Relaxed structures: TiNbZn2

One point defect at a time was put into TiNbZn2: Nb vacancy; N interstitial; C interstitial. The perfect cell has 32 atoms. Its lattice was held, and the atoms relaxed.

TiNbZn2 (P4/mmm), relaxed in r2SCAN+SOC:
{"group": "P4/mmm", "cell": {"a": 3.981, "c": 3.904}, "sites": [["Nb", "1c", 0.5, 0.5, 0], ["Ti", "1a", 0, 0, 0], ["Zn", "2e", 0, 0.5, 0.5]]}

A neutral Nb vacancy in TiNbZn2 (P4/mmm), 32-atom cell, relaxed in r2SCAN:
{"group": "I4/mmm", "cell": {"a": 7.961, "c": 15.618}, "sites": [["Nb", "2a", 0, 0, 0], ["Nb", "4c", 0, 0.5, 0], ["Nb", "4d", 0, 0.5, 0.25], ["Nb", "4e", 0, 0, 0.2468], ["Ti", "8f", 0.25, 0.25, 0.25], ["Ti", "8h", 0.2453, 0.2453, 0.5], ["Zn", "16n", 0, 0.2446, 0.376], ["Zn", "16n", 0, 0.2515, 0.124]]}

A neutral Nb vacancy in TiNbZn2 (P4/mmm), 32-atom cell, relaxed in PBEsol:
{"group": "I4/mmm", "cell": {"a": 7.894, "c": 15.519}, "sites": [["Nb", "2a", 0, 0, 0], ["Nb", "4c", 0, 0.5, 0], ["Nb", "4d", 0, 0.5, 0.25], ["Nb", "4e", 0, 0, 0.2465], ["Ti", "8f", 0.25, 0.25, 0.25], ["Ti", "8h", 0.2461, 0.2461, 0.5], ["Zn", "16n", 0, 0.2439, 0.3762], ["Zn", "16n", 0, 0.2518, 0.1241]]}

A neutral Nb vacancy in TiNbZn2 (P4/mmm), 32-atom cell, relaxed in r2SCAN+SOC:
{"group": "I4/mmm", "cell": {"a": 7.961, "c": 15.617}, "sites": [["Nb", "2a", 0, 0, 0], ["Nb", "4c", 0, 0.5, 0], ["Nb", "4d", 0, 0.5, 0.25], ["Nb", "4e", 0, 0, 0.2468], ["Ti", "8f", 0.25, 0.25, 0.25], ["Ti", "8h", 0.2453, 0.2453, 0.5], ["Zn", "16n", 0, 0.2447, 0.376], ["Zn", "16n", 0, 0.2515, 0.124]]}

A neutral N interstitial in TiNbZn2 (P4/mmm), 32-atom cell, relaxed in r2SCAN:
{"group": "Immm", "cell": {"a": 7.961, "b": 7.961, "c": 15.618}, "sites": [["N", "2d", 0, 0.5, 0], ["Nb", "4g", 0, 0.2383, 0], ["Nb", "4h", 0, 0.2509, 0.5], ["Nb", "8l", 0, 0.2495, 0.2512], ["Ti", "4e", 0.2409, 0.5, 0.5], ["Ti", "4f", 0.2457, 0, 0.5], ["Ti", "8m", 0.2474, 0, 0.2499], ["Zn", "4i", 0, 0, 0.1255], ["Zn", "4i", 0, 0, 0.3751], ["Zn", "4j", 0, 0.5, 0.1322], ["Zn", "4j", 0, 0.5, 0.3736], ["Zn", "16o", 0.2498, 0.2493, 0.1253]]}

A neutral N interstitial in TiNbZn2 (P4/mmm), 32-atom cell, relaxed in PBEsol:
{"group": "Immm", "cell": {"a": 7.894, "b": 7.894, "c": 15.519}, "sites": [["N", "2d", 0, 0.5, 0], ["Nb", "4g", 0, 0.2384, 0], ["Nb", "4h", 0, 0.2518, 0.5], ["Nb", "8l", 0, 0.2491, 0.2511], ["Ti", "4e", 0.2415, 0.5, 0.5], ["Ti", "4f", 0.2449, 0, 0.5], ["Ti", "8m", 0.2476, 0, 0.2497], ["Zn", "4i", 0, 0, 0.1256], ["Zn", "4i", 0, 0, 0.3751], ["Zn", "4j", 0, 0.5, 0.1322], ["Zn", "4j", 0, 0.5, 0.3736], ["Zn", "16o", 0.2499, 0.2496, 0.1253]]}

A neutral N interstitial in TiNbZn2 (P4/mmm), 32-atom cell, relaxed in r2SCAN+SOC:
{"group": "Immm", "cell": {"a": 7.961, "b": 7.961, "c": 15.617}, "sites": [["N", "2d", 0, 0.5, 0], ["Nb", "4g", 0, 0.2383, 0], ["Nb", "4h", 0, 0.251, 0.5], ["Nb", "8l", 0, 0.2495, 0.2512], ["Ti", "4e", 0.2409, 0.5, 0.5], ["Ti", "4f", 0.2456, 0, 0.5], ["Ti", "8m", 0.2474, 0, 0.2498], ["Zn", "4i", 0, 0, 0.1256], ["Zn", "4i", 0, 0, 0.3751], ["Zn", "4j", 0, 0.5, 0.1322], ["Zn", "4j", 0, 0.5, 0.3736], ["Zn", "16o", 0.2497, 0.2494, 0.1253]]}

A neutral C interstitial in TiNbZn2 (P4/mmm), 32-atom cell, relaxed in r2SCAN:
{"group": "Immm", "cell": {"a": 7.961, "b": 7.961, "c": 15.618}, "sites": [["C", "2b", 0, 0.5, 0.5], ["Nb", "4g", 0, 0.2531, 0], ["Nb", "4h", 0, 0.2398, 0.5], ["Nb", "8l", 0, 0.2497, 0.2492], ["Ti", "4e", 0.2405, 0, 0], ["Ti", "4f", 0.2399, 0.5, 0], ["Ti", "8m", 0.2481, 0, 0.2503], ["Zn", "4i", 0, 0, 0.1257], ["Zn", "4i", 0, 0, 0.374], ["Zn", "4j", 0, 0.5, 0.1268], ["Zn", "4j", 0, 0.5, 0.3692], ["Zn", "16o", 0.2499, 0.2507, 0.1252]]}

A neutral C interstitial in TiNbZn2 (P4/mmm), 32-atom cell, relaxed in PBEsol:
{"group": "Immm", "cell": {"a": 7.894, "b": 7.894, "c": 15.519}, "sites": [["C", "2b", 0, 0.5, 0.5], ["Nb", "4g", 0, 0.2537, 0], ["Nb", "4h", 0, 0.2388, 0.5], ["Nb", "8l", 0, 0.2495, 0.2492], ["Ti", "4e", 0.2399, 0, 0], ["Ti", "4f", 0.2408, 0.5, 0], ["Ti", "8m", 0.2483, 0, 0.2504], ["Zn", "4i", 0, 0, 0.1257], ["Zn", "4i", 0, 0, 0.3738], ["Zn", "4j", 0, 0.5, 0.1267], ["Zn", "4j", 0, 0.5, 0.3695], ["Zn", "16o", 0.2498, 0.2504, 0.1253]]}

A neutral C interstitial in TiNbZn2 (P4/mmm), 32-atom cell, relaxed in r2SCAN+SOC:
{"group": "Immm", "cell": {"a": 7.961, "b": 7.961, "c": 15.617}, "sites": [["C", "2b", 0, 0.5, 0.5], ["Nb", "4g", 0, 0.2531, 0], ["Nb", "4h", 0, 0.2398, 0.5], ["Nb", "8l", 0, 0.2497, 0.2492], ["Ti", "4e", 0.2405, 0, 0], ["Ti", "4f", 0.2399, 0.5, 0], ["Ti", "8m", 0.248, 0, 0.2503], ["Zn", "4i", 0, 0, 0.1257], ["Zn", "4i", 0, 0, 0.374], ["Zn", "4j", 0, 0.5, 0.1268], ["Zn", "4j", 0, 0.5, 0.3692], ["Zn", "16o", 0.2499, 0.2507, 0.1252]]}
